Computed properties of Si3H12AlN (R3m)

Si3H12AlN was derived from C3H12GaN (R3m) by replacing Ga by Al, then replacing C by Si.

How was it computed?
r2SCAN+rVV10: meta-GGA DFT (our DFT code), gave the structure
G0W0@HSE06: many-body GW (VASP), at the r2SCAN+rVV10 geometry

Computing times, on virtual CPUs of a shared AMD EPYC server
Method | k-points | One run
r2SCAN+rVV10 (our DFT code) | 3×3×3 | 24 s on 1 CPU
r2SCAN+rVV10 (VASP) | 3×3×3 | not given
mTASK (VASP) | 3×3×3 | not given
mBJ (VASP) | 3×3×3 | not given
revPBE0 (VASP) | 2×2×2 | not given
HSE06 (VASP) | 3×3×3 | not given
G0W0@HSE06 (VASP) | 2×2×2 | not given
evGW@r2SCAN (VASP) | 2×2×2 | not given
G0W0+BSE (VASP) | 5×5×5 | not given
One run is the wall time to compute the 17-atom cell from scratch, at fixed geometry with those k-points, plus any analysis of its bands, orbitals and charges, which differs between methods. Semilocal runs correct the energies, forces and stresses of HSE06 (VASP) for a coarse k-mesh, and a single run's time leaves them out. The time of a method with +BSE in its name includes its semilocal bands and screening, but not the run whose gap it borrows.

A machine-learned potential finds that this structure, once disturbed, distorts and gains at least 14 meV per atom. The G0W0@HSE06 gap is rough, as its basis and k-mesh aren't fully converged.

What does the calculation predict?
Property | Method and value
Band gap (eV) | r2SCAN+rVV10 gives 4.76, G0W0@HSE06 gives 7.54
Formation energy (eV/atom) | r2SCAN+rVV10 gives −0.086
Volume per atom (Å³) | r2SCAN+rVV10 gives 11.48
Harmonic-mean electron mass (m_e) | r2SCAN+rVV10 gives 1.172

In r2SCAN+rVV10 the gap is direct; the valence edge is mainly H s. evGW@r2SCAN tends to overestimate gaps. The self-consistent evGW@r2SCAN in the program VASP gives a band gap of 8.28 eV. Excitons were added by the Bethe-Salpeter equation (G0W0+BSE, in VASP), on PBEsol bands moved rigidly to the gap of G0W0@HSE06. In tests, such excitons' binding energies lay up to 35% above those of published calculations. The ions are held still. In a polar crystal their screening weakens the real binding, at times severalfold if it is well under 1 eV. The equation's k-mesh and limited bands can put its refractive index 5% off, or 10% near the absorption edge. Too narrow a borrowed gap puts the excitons too low by as much, and an index too high. In G0W0+BSE, the lowest direct exciton's binding energy is 1.04 eV, the lowest bright exciton's energy is 6.50 eV and the mean refractive index at 589 nm is 1.74. The binding energy counts from the smallest direct gap, and that exciton is bright. The cohesive energies that follow leave out zero-point motion and spin-orbit coupling. Auxiliary-field quantum Monte Carlo (AFQMC, in our DFT code with VASP) gives a cohesive energy of 3.10 ± 0.05 eV/atom at the r2SCAN+rVV10 geometry, while PBEsol gives 3.10, r2SCAN gives 3.04, Hartree-Fock gives 2.25 and the RPA on Hartree-Fock's orbitals gives 2.90.

What is known of its stability?
At 0 K, rVV10 in our DFT code finds it unstable, with imaginary vibration at the zone centre (down to 115i cm⁻¹).

Where are the atoms?
The crystal is trigonal (R3m). Its primitive cell in extended XYZ format, in Å:
17
Lattice="2.2378 2.8966 5.0171 2.2378 -5.7933 0 2.2378 2.8966 -5.0171" pbc="T T T"
H 5.035 0.785 -1.36
H 5.035 0.785 1.36
H 5.035 -1.57 0
H 3.047 2.797 -2.38
H 3.047 0.662 3.612
H 3.047 -3.459 -1.233
H 3.047 2.797 2.38
H 3.047 0.662 -3.612
H 3.047 -3.459 1.233
H 2.8 -0.809 1.402
H 2.8 -0.809 -1.402
H 2.8 1.618 0
Si 1.323 -0.852 1.476
Si 1.323 -0.852 -1.476
Si 1.323 1.704 0
N 0.718 0 0
Al 5.395 0 0